Relaxed structures from a DFT study of InAs (F-43m) with S on 3.7% of the As sites (6.6×10²⁰ cm⁻³); periodic array of neutral dopants, at the undoped r2SCAN+rVV10 lattice

They can include metastable forms, forms that only their symmetry keeps from distorting, and reference structures, such as a clean host or a free molecule. Many lattices were held, and may come from another functional.

A doped cell (In27As26S), relaxed in r2SCAN on the undoped crystal's lattice:
{"group": "F-43m", "cell": {"a": 18.247}, "sites": [["As", "16e", 0.0833, 0.0833, 0.9167], ["As", "16e", 0.0833, 0.0833, 0.5833], ["As", "24g", 0.0835, 0.25, 0.75], ["As", "48h", 0.0836, 0.0836, 0.2493], ["In", "4a", 0, 0, 0], ["In", "16e", 0.1659, 0.1659, 0.3341], ["In", "16e", 0.1667, 0.1667, 0.6667], ["In", "24f", 0, 0, 0.3335], ["In", "48h", 0.0006, 0.1668, 0.8332], ["S", "4c", 0.25, 0.25, 0.25]]}
